Orthorhombic Fe2TlO3 from first principles

This crystal was built from Fe2TlS3 (Cmcm) by replacing S by O.

How was it computed?
VASP relaxed the cell in PBEsol, with PBE PAW potentials (O, Fe, Tl_d), a 520 eV cutoff, Gaussian smearing of 0.1 eV. That geometry also served for r2SCAN (VASP).

Computing times, on virtual CPUs of a shared Intel Xeon server
Method | k-points | One run
PBEsol (VASP) | 5×5×6 | not given
r2SCAN (VASP) | 5×5×6 | not given
PBEsol+DMFT (w2dynamics) | 8×6×6 | 16 min on 8 CPUs
One run is the wall time to compute the 12-atom cell from scratch, at fixed geometry with those k-points, plus any analysis of its bands, orbitals and charges, which differs between methods. DMFT's k-points and times are for primitive cells, which can have fewer atoms, and one run covers its bands and all the iterations of its loop.

An atom moved by 1.5 Å as the cell relaxed, so its bonds may not be those that it was built with. A machine-learned potential finds that this structure, once disturbed, distorts and gains at least 72 meV per atom. PBEsol often misses the gap of magnetic compounds like this one. The density of states is a broadened average over interpolated bands, and can be 20% or more from the value at the Fermi level itself. The spins were started parallel, and another order may lie lower.

Where are the atoms?
The crystal is orthorhombic (Cmcm). Its primitive cell in POSCAR format:
Fe2TlO3
1.0
4.5013 -4.7531 0
4.5013 4.7531 0
0 0 5.0389
O Fe Tl
6 4 2
Direct
0.4415 0.5585 0.75
0.5585 0.4415 0.25
0.1729 0.2537 0.75
0.8271 0.7463 0.25
0.2537 0.1729 0.25
0.7463 0.8271 0.75
0.3476 0.3476 0.5
0.6524 0.6524 0.5
0.6524 0.6524 0
0.3476 0.3476 0
0.7972 0.2028 0.75
0.2028 0.7972 0.25

What does the calculation predict?
Formation energy (eV/atom): PBEsol gives −0.851
Spin moment per atom (μB): PBEsol gives 0.83, r2SCAN gives 0.83
Volume per atom (Å³): PBEsol gives 17.97
Density of states within 0.4 eV of E_F (states/eV per atom): PBEsol gives 0.60, r2SCAN gives 0.23

It has no band gap in PBEsol, and the states at the Fermi level are mainly Fe d. The hybrid HSE06 in the program VASP has no result, as it failed a test of convergence. Dynamical mean-field theory (PBEsol+DMFT in w2dynamics; U = 7.2 eV and J = 0.82 eV on Fe d; a static U of 8 eV on O p) describes the paramagnet at 600 K. Such results depend on U and J, and some true Mott insulators stay metals. The paramagnet is a metal whose carriers scatter strongly off the large moments of Fe, so no mass enhancement is given. It has unscreened d moments of up to 3.3 μB.